Monoclinic Cd5ZnSe4Te2 from first principles

The starting structure is that of CdSe (P6_3mc), with 1/3 of the Se replaced by Te and 1/6 of the Cd replaced by Zn in one ordered arrangement.

Method
Structure relaxed by HSE06 in our DFT code. Relaxed separately: r2SCAN (our DFT code).

Computing times, on virtual CPUs of a shared Intel Xeon server
Method | k-points | One run
HSE06 (our DFT code) | 3×3×2 | 4.4 min on 2 CPUs
r2SCAN (our DFT code) | 6×6×3 | 4.8 min on 4 CPUs
GLLB-SC (GPAW) | 6×6×3 | not given
MS1 (VASP) | 6×6×3 | not given
CAM-B3LYP (our DFT code) | 4×4×2 | 6.5 min on 6 CPUs
One run is the wall time to compute the 12-atom cell from scratch, at fixed geometry with those k-points, plus any analysis of its bands, orbitals and charges, which differs between methods. Semilocal runs correct the energies, forces and stresses of HSE06 (our DFT code) and CAM-B3LYP (our DFT code) for a coarse k-mesh, and a single run's time leaves them out.

Spin-orbit coupling is left out of the properties listed below, though the crystal holds Te. The HSE06 k-mesh is coarse, which can put its gap about 0.1 eV off.

Structure
data_Cd5ZnSe4Te2
_symmetry_space_group_name_H-M 'Cm'
_symmetry_Int_Tables_number 8
_cell_length_a 16.234
_cell_length_b 4.393
_cell_length_c 10.469
_cell_angle_alpha 90
_cell_angle_beta 105.33
_cell_angle_gamma 90
loop_
_atom_site_label
_atom_site_fract_x
_atom_site_fract_y
_atom_site_fract_z
Zn1 0.7727 0 0.5636
Se1 0.9869 0 0.342
Se2 0.6575 0 0.6783
Se3 0.5972 0 0.0667
Se4 0.3167 0 0.0187
Cd1 0.3915 0 0.2796
Cd2 0.062 0 0.6018
Cd3 0.4425 0 0.899
Cd4 0.7221 0 0.9426
Cd5 0.1089 0 0.2143
Te1 0.2628 0 0.4161
Te2 0.9276 0 0.7291

Properties
Property | Method and value
Band gap (eV) | HSE06 gives 1.34, r2SCAN gives 0.93
Formation energy (eV/atom) | HSE06 gives −0.709, r2SCAN gives −0.691
Volume per atom (Å³) | HSE06 gives 30.00, r2SCAN gives 29.81

In HSE06 the gap is direct. CAM-B3LYP typically makes a semiconductor's gap 2.5 eV too wide. The hybrid CAM-B3LYP in our DFT code disagrees on the band gap, giving 3.66 eV. Local-orbital rev-vdW-DF2 in the program CP2K disagrees on the band gap, giving 0.28 eV.

Stability
At 0 K, HSE06 finds no imaginary vibration at the zone centre.